Crystal record: SnGeSi2O8 (Cmm2)

The starting structure is that of SiO2 (P4_2/mnm), with 1/4 of the Si replaced by Ge and 1/4 of the Si replaced by Sn in one ordered arrangement.

Structure relaxed by PBEsol in the program ABINIT. Also run on that structure: G0W0@PBE (VASP). Relaxed separately: the machine-learned potential MACE-MPA-0+D3(BJ).

Computing times, on virtual CPUs of a shared server
Method | k-points | One run
PBEsol (ABINIT) | 6×6×5 | 3 min on 16 CPUs
rSCAN (VASP) | 6×6×5 | not given
HSE06@PBE (GPAW) | 4×4×3 | not given
G0W0@PBE (VASP) | 3×3×2 | not given
MACE-MPA-0+D3(BJ) | n/a | under 1 s on 1 CPU
One run is the wall time to compute the 12-atom cell from scratch, at fixed geometry with those k-points, plus any analysis of its bands, orbitals and charges, which differs between methods.

The G0W0@PBE gap is rough, as its k-mesh is coarse.

Band gap (eV): PBEsol gives 2.42, G0W0@PBE gives 4.70
Formation energy (eV/atom): PBEsol gives −2.175, MACE-MPA-0+D3(BJ) gives −2.328
Volume per atom (Å³): PBEsol gives 9.25, MACE-MPA-0+D3(BJ) gives 9.36
Bulk modulus (GPa): MACE-MPA-0+D3(BJ) gives 244

In PBEsol the gap is direct; the valence edge is mainly O p. Local-orbital PBE in the program CP2K has no result, as its relaxation didn't settle in 14 steps.

At 0 K, MACE-MPA-0+D3(BJ) finds no imaginary vibration in a supercell of 48 atoms.

The crystal is orthorhombic (Cmm2). Its primitive cell in POSCAR format:
SnGeSi2O8
1.0
3.0663 3.1363 0
3.0663 -3.1363 0
0 0 -5.7682
O Si Ge Sn
8 2 1 1
Direct
0.3056 0.3056 0.0285
0.1771 0.8229 0.7374
0.6944 0.6944 0.0285
0.8229 0.1771 0.7374
0.2958 0.2958 0.4721
0.1983 0.8017 0.2617
0.7042 0.7042 0.4721
0.8017 0.1983 0.2617
0.5 0.5 0.2548
0 0 0.4885
0 0 0.0111
0.5 0.5 0.7463

Si has 6 O at 1.77 to 1.89 Å; Sn has 6 O at 2.02 to 2.03 Å; Ge has 6 O at 1.88 to 1.93 Å.